Crystal record: Ga2Al5Bi7 (R3m)

This crystal was modelled from Ga2Al5Sb7 (R3m; itself made from AlSb by substitution) by replacing Sb by Bi.

Method
Structure relaxed by r2SCAN in the program VASP. Relaxed separately: PBEsol (VASP) and the machine-learned potential PET-OMat-S.

Computing times, on virtual CPUs of a shared Intel Xeon server
Method | k-points | One run
r2SCAN (VASP) | 6×6×6 | 2.6 min on 12 CPUs
PBEsol (VASP) | 6×6×6 | 3.4 min on 6 CPUs
revTPSS (VASP) | 6×6×6 | 18 min on 8 CPUs
mBEEF (VASP) | 6×6×6 | 4.5 min on 8 CPUs
PET-OMat-S | n/a | under 1 s on 1 CPU
One run is the wall time to compute the 14-atom cell from scratch, at fixed geometry with those k-points, plus any analysis of its bands, orbitals and charges, which differs between methods.

Structure
The crystal is trigonal (R3m). Its primitive cell in extended XYZ format, in Å:
14
Lattice="-2.2514 3.8996 0 2.2514 3.8996 0 0 -2.5997 -25.6455" pbc="T T T"
Al 0 5.199 -25.642
Al 0 0 -21.975
Al 0 2.6 -18.305
Al 0 2.6 -7.33
Al 0 5.199 -3.663
Ga 0 5.199 -14.646
Ga 0 0 -10.997
Bi 0 0 -24.731
Bi 0 2.6 -21.064
Bi 0 5.199 -17.399
Bi 0 0 -13.742
Bi 0 2.6 -10.088
Bi 0 5.199 -6.42
Bi 0 0 -2.752

Stability
At 0 K, PET-OMat-S finds no imaginary vibration in a supercell of 56 atoms.

Properties
Property | r2SCAN | PBEsol | PET-OMat-S
Formation energy (eV/atom) | −0.003 | 0.096 | 0.087
Volume per atom (Å³) | 32.17 | 31.95 | 33.68
Bulk modulus (GPa) | n/a | n/a | 37

It has no band gap in r2SCAN.